Relaxed structures: InTaAs2Cl2

Biaxial strain was applied to InTaAs2Cl2 in the (001) plane. Positive strain is tensile. Indices refer to the conventional cell of the ordered crystal (Pm). The atoms and the rest of the lattice relaxed, so that the only stress is the imposed one.

InTaAs2Cl2 (Pm), unstable to distortion according to a learned potential, relaxed in optB88-vdW (CP2K):
{"group": "Pm", "cell": {"a": 6.093, "b": 3.682, "c": 7.184, "beta": 92.35}, "sites": [["As", "1a", 0.7487, 0, 0.3672], ["As", "1b", 0.7856, 0.5, 0.7777], ["Cl", "1a", 0.2763, 0, 0.6179], ["Cl", "1b", 0.2564, 0.5, 0.2106], ["In", "1a", 0.9257, 0, 0.0326], ["Ta", "1b", 0.0074, 0.5, 0.494]]}

InTaAs2Cl2 (Pm), -1.6% biaxial strain in the (001) plane, relaxed in PBE+D3(BJ) (VASP):
{"group": "Pm", "cell": {"a": 5.899, "b": 3.559, "c": 7.147, "beta": 93.2}, "sites": [["As", "1a", 0.7351, 0, 0.3634], ["As", "1b", 0.7852, 0.5, 0.7786], ["Cl", "1a", 0.2892, 0, 0.6184], ["Cl", "1b", 0.2597, 0.5, 0.2037], ["In", "1a", 0.9232, 0, 0.0388], ["Ta", "1b", 0.0077, 0.5, 0.4972]]}

InTaAs2Cl2 (Pm), -1.6% biaxial strain in the (001) plane, relaxed in optB88-vdW (CP2K):
{"group": "Pm", "cell": {"a": 5.992, "b": 3.624, "c": 7.23, "beta": 91.91}, "sites": [["As", "1a", 0.7446, 0, 0.3652], ["As", "1b", 0.78, 0.5, 0.78], ["Cl", "1a", 0.2809, 0, 0.6159], ["Cl", "1b", 0.2594, 0.5, 0.2069], ["In", "1a", 0.9299, 0, 0.0344], ["Ta", "1b", 0.0052, 0.5, 0.4977]]}

InTaAs2Cl2 (Pm), -0.8% biaxial strain in the (001) plane, relaxed in PBE+D3(BJ) (VASP):
{"group": "Pm", "cell": {"a": 5.948, "b": 3.588, "c": 7.124, "beta": 93.49}, "sites": [["As", "1a", 0.7371, 0, 0.3644], ["As", "1b", 0.7879, 0.5, 0.7773], ["Cl", "1a", 0.2871, 0, 0.6193], ["Cl", "1b", 0.2581, 0.5, 0.2053], ["In", "1a", 0.9211, 0, 0.0381], ["Ta", "1b", 0.0087, 0.5, 0.4956]]}

InTaAs2Cl2 (Pm), -0.8% biaxial strain in the (001) plane, relaxed in optB88-vdW (CP2K):
{"group": "Pm", "cell": {"a": 6.041, "b": 3.653, "c": 7.205, "beta": 92.13}, "sites": [["As", "1a", 0.7464, 0, 0.3661], ["As", "1b", 0.7828, 0.5, 0.7789], ["Cl", "1a", 0.2786, 0, 0.617], ["Cl", "1b", 0.2579, 0.5, 0.2088], ["In", "1a", 0.9282, 0, 0.0335], ["Ta", "1b", 0.0061, 0.5, 0.4957]]}

InTaAs2Cl2 (Pm), +0.8% biaxial strain in the (001) plane, relaxed in PBE+D3(BJ) (VASP):
{"group": "Pm", "cell": {"a": 6.046, "b": 3.646, "c": 7.085, "beta": 94.2}, "sites": [["As", "1a", 0.7415, 0, 0.3652], ["As", "1b", 0.7934, 0.5, 0.7753], ["Cl", "1a", 0.2827, 0, 0.6212], ["Cl", "1b", 0.2545, 0.5, 0.2087], ["In", "1a", 0.9183, 0, 0.0365], ["Ta", "1b", 0.0097, 0.5, 0.493]]}

InTaAs2Cl2 (Pm), +0.8% biaxial strain in the (001) plane, relaxed in optB88-vdW (CP2K):
{"group": "Pm", "cell": {"a": 6.14, "b": 3.712, "c": 7.158, "beta": 92.6}, "sites": [["As", "1a", 0.7511, 0, 0.3678], ["As", "1b", 0.7873, 0.5, 0.7766], ["Cl", "1a", 0.2741, 0, 0.6192], ["Cl", "1b", 0.255, 0.5, 0.212], ["In", "1a", 0.9245, 0, 0.0314], ["Ta", "1b", 0.008, 0.5, 0.493]]}

InTaAs2Cl2 (Pm), +1.6% biaxial strain in the (001) plane, relaxed in PBE+D3(BJ) (VASP):
{"group": "Pm", "cell": {"a": 6.095, "b": 3.675, "c": 7.065, "beta": 94.51}, "sites": [["As", "1a", 0.7438, 0, 0.3655], ["As", "1b", 0.7957, 0.5, 0.7746], ["Cl", "1a", 0.2801, 0, 0.622], ["Cl", "1b", 0.2528, 0.5, 0.2103], ["In", "1a", 0.9177, 0, 0.0355], ["Ta", "1b", 0.0099, 0.5, 0.492]]}

InTaAs2Cl2 (Pm), +1.6% biaxial strain in the (001) plane, relaxed in optB88-vdW (CP2K):
{"group": "Pm", "cell": {"a": 6.188, "b": 3.742, "c": 7.013, "beta": 92.35}, "sites": [["As", "1a", 0.7588, 0, 0.3697], ["As", "1b", 0.7728, 0.5, 0.7758], ["Cl", "1a", 0.2731, 0, 0.6259], ["Cl", "1b", 0.2536, 0.5, 0.2056], ["In", "1a", 0.934, 0, 0.0241], ["Ta", "1b", 0.0079, 0.5, 0.4989]]}

InTaAs2Cl2 (Pm), +1.6% biaxial strain in the (001) plane, other dimensions held, relaxed in PBE+D3(BJ) (VASP):
{"group": "Pm", "cell": {"a": 6.094, "b": 3.675, "c": 7.101, "beta": 93.81}, "sites": [["As", "1a", 0.7447, 0, 0.3679], ["As", "1b", 0.7981, 0.5, 0.7759], ["Cl", "1a", 0.2799, 0, 0.6191], ["Cl", "1b", 0.2524, 0.5, 0.2099], ["In", "1a", 0.914, 0, 0.0359], ["Ta", "1b", 0.0109, 0.5, 0.4913]]}

InTaAs2Cl2 (Pm), +1.6% biaxial strain in the (001) plane, other dimensions held, relaxed in optB88-vdW (CP2K):
{"group": "Pm", "cell": {"a": 6.189, "b": 3.742, "c": 7.185, "beta": 92.34}, "sites": [["As", "1a", 0.7548, 0, 0.3703], ["As", "1b", 0.7919, 0.5, 0.776], ["Cl", "1a", 0.2722, 0, 0.6178], ["Cl", "1b", 0.253, 0.5, 0.2142], ["In", "1a", 0.9178, 0, 0.0305], ["Ta", "1b", 0.0104, 0.5, 0.4913]]}
